Relaxed structures: TlCu2InCl6

A uniaxial stress strained TlCu2InCl6 along [11-20]. Positive strain is tensile. Indices refer to the conventional cell of the ordered crystal (R-3). The atoms and the rest of the lattice relaxed, so that the only stress is the imposed one.

TlCu2InCl6 (R-3), relaxed in r2SCAN (VASP):
{"group": "R-3", "cell": {"a": 6.678, "c": 21.41}, "sites": [["Cl", "18f", 0.0129, 0.6489, 0.0982], ["Cu", "6c", 0, 0, 0.226], ["In", "3b", 0, 0, 0.5], ["Tl", "3a", 0, 0, 0]]}

TlCu2InCl6 (R-3), -0.75% uniaxial strain along [11-20], relaxed in HSE06 (VASP):
{"group": "P-1", "cell": {"a": 6.688, "b": 6.738, "c": 8.233, "alpha": 90.31, "beta": 113.62, "gamma": 119.75}, "sites": [["Cl", "2i", 0.1516, 0.2695, 0.7019], ["Cl", "2i", 0.1834, 0.452, 0.297], ["Cl", "2i", 0.432, 0.8818, 0.7031], ["Cu", "2i", 0.4481, 0.2212, 0.6729], ["In", "1g", 0, 0.5, 0.5], ["Tl", "1a", 0, 0, 0]]}

TlCu2InCl6 (R-3), -0.75% uniaxial strain along [11-20], relaxed in PBEsol (VASP):
{"group": "P-1", "cell": {"a": 6.538, "b": 6.584, "c": 8.117, "alpha": 66.48, "beta": 66.63, "gamma": 60.24}, "sites": [["Cl", "2i", 0.1113, 0.745, 0.7012], ["Cl", "2i", 0.2554, 0.5545, 0.2969], ["Cl", "2i", 0.4423, 0.1119, 0.7026], ["Cu", "2i", 0.2277, 0.2218, 0.3246], ["In", "1h", 0.5, 0.5, 0.5], ["Tl", "1a", 0, 0, 0]]}

TlCu2InCl6 (R-3), -1.5% uniaxial strain along [11-20], relaxed in HSE06 (VASP):
{"group": "P-1", "cell": {"a": 6.636, "b": 6.733, "c": 8.235, "alpha": 66.63, "beta": 67.07, "gamma": 60.55}, "sites": [["Cl", "2i", 0.1207, 0.7336, 0.6997], ["Cl", "2i", 0.2647, 0.5471, 0.2984], ["Cl", "2i", 0.4482, 0.1201, 0.7035], ["Cu", "2i", 0.2281, 0.2169, 0.3285], ["In", "1h", 0.5, 0.5, 0.5], ["Tl", "1a", 0, 0, 0]]}

TlCu2InCl6 (R-3), -1.5% uniaxial strain along [11-20], relaxed in PBEsol (VASP):
{"group": "P-1", "cell": {"a": 6.488, "b": 6.585, "c": 8.076, "alpha": 66.92, "beta": 67.58, "gamma": 60.7}, "sites": [["Cl", "2i", 0.1156, 0.7496, 0.6973], ["Cl", "2i", 0.253, 0.5502, 0.2968], ["Cl", "2i", 0.441, 0.1147, 0.7057], ["Cu", "2i", 0.2295, 0.2149, 0.3248], ["In", "1h", 0.5, 0.5, 0.5], ["Tl", "1a", 0, 0, 0]]}

TlCu2InCl6 (R-3), -1.5% uniaxial strain along [11-20], relaxed in r2SCAN (VASP):
{"group": "P-1", "cell": {"a": 6.579, "b": 6.674, "c": 8.084, "alpha": 66.61, "beta": 67.23, "gamma": 60.64}, "sites": [["Cl", "2i", 0.1169, 0.7412, 0.6996], ["Cl", "2i", 0.2593, 0.547, 0.2959], ["Cl", "2i", 0.4455, 0.1162, 0.7071], ["Cu", "2i", 0.2294, 0.2152, 0.3253], ["In", "1h", 0.5, 0.5, 0.5], ["Tl", "1a", 0, 0, 0]]}

TlCu2InCl6 (R-3), -2.25% uniaxial strain along [11-20], relaxed in HSE06 (VASP):
{"group": "P-1", "cell": {"a": 6.586, "b": 6.728, "c": 8.236, "alpha": 66.99, "beta": 67.63, "gamma": 60.8}, "sites": [["Cl", "2i", 0.1227, 0.7355, 0.6982], ["Cl", "2i", 0.2615, 0.5471, 0.2991], ["Cl", "2i", 0.4466, 0.1217, 0.7031], ["Cu", "2i", 0.2296, 0.2139, 0.3296], ["In", "1h", 0.5, 0.5, 0.5], ["Tl", "1a", 0, 0, 0]]}

TlCu2InCl6 (R-3), -2.25% uniaxial strain along [11-20], relaxed in PBEsol (VASP):
{"group": "P-1", "cell": {"a": 6.439, "b": 6.579, "c": 8.078, "alpha": 67.33, "beta": 68.15, "gamma": 60.94}, "sites": [["Cl", "2i", 0.1176, 0.7513, 0.6961], ["Cl", "2i", 0.2503, 0.5501, 0.297], ["Cl", "2i", 0.439, 0.1166, 0.7046], ["Cu", "2i", 0.2311, 0.212, 0.3255], ["In", "1h", 0.5, 0.5, 0.5], ["Tl", "1a", 0, 0, 0]]}

TlCu2InCl6 (R-3), -2.25% uniaxial strain along [11-20], relaxed in r2SCAN (VASP):
{"group": "P-1", "cell": {"a": 6.529, "b": 6.666, "c": 8.089, "alpha": 67.04, "beta": 67.9, "gamma": 60.9}, "sites": [["Cl", "2i", 0.1193, 0.7438, 0.6975], ["Cl", "2i", 0.2559, 0.5466, 0.2967], ["Cl", "2i", 0.4437, 0.1182, 0.7067], ["Cu", "2i", 0.2307, 0.2116, 0.3268], ["In", "1h", 0.5, 0.5, 0.5], ["Tl", "1a", 0, 0, 0]]}

TlCu2InCl6 (R-3), -2.25% uniaxial strain along [11-20], other dimensions held, relaxed in HSE06 (VASP):
{"group": "P-1", "cell": {"a": 6.587, "b": 6.701, "c": 8.206, "alpha": 66.19, "beta": 66.34, "gamma": 60.56}, "sites": [["Cl", "2i", 0.1136, 0.4471, 0.7025], ["Cl", "2i", 0.2664, 0.8823, 0.297], ["Cl", "2i", 0.4458, 0.7306, 0.7047], ["Cu", "2i", 0.2238, 0.221, 0.3261], ["In", "1h", 0.5, 0.5, 0.5], ["Tl", "1a", 0, 0, 0]]}

TlCu2InCl6 (R-3), -2.25% uniaxial strain along [11-20], other dimensions held, relaxed in PBEsol (VASP):
{"group": "P-1", "cell": {"a": 6.439, "b": 6.551, "c": 8.084, "alpha": 66.39, "beta": 66.53, "gamma": 60.56}, "sites": [["Cl", "2i", 0.107, 0.441, 0.7036], ["Cl", "2i", 0.2515, 0.8884, 0.2984], ["Cl", "2i", 0.4391, 0.7449, 0.7038], ["Cu", "2i", 0.224, 0.2216, 0.3245], ["In", "1h", 0.5, 0.5, 0.5], ["Tl", "1a", 0, 0, 0]]}

TlCu2InCl6 (R-3), -2.25% uniaxial strain along [11-20], other dimensions held, relaxed in r2SCAN (VASP):
{"group": "P-1", "cell": {"a": 6.529, "b": 6.642, "c": 8.076, "alpha": 66.01, "beta": 66.16, "gamma": 60.56}, "sites": [["Cl", "2i", 0.1084, 0.4451, 0.7052], ["Cl", "2i", 0.2612, 0.8872, 0.2953], ["Cl", "2i", 0.4436, 0.7355, 0.707], ["Cu", "2i", 0.2249, 0.2224, 0.3223], ["In", "1h", 0.5, 0.5, 0.5], ["Tl", "1a", 0, 0, 0]]}
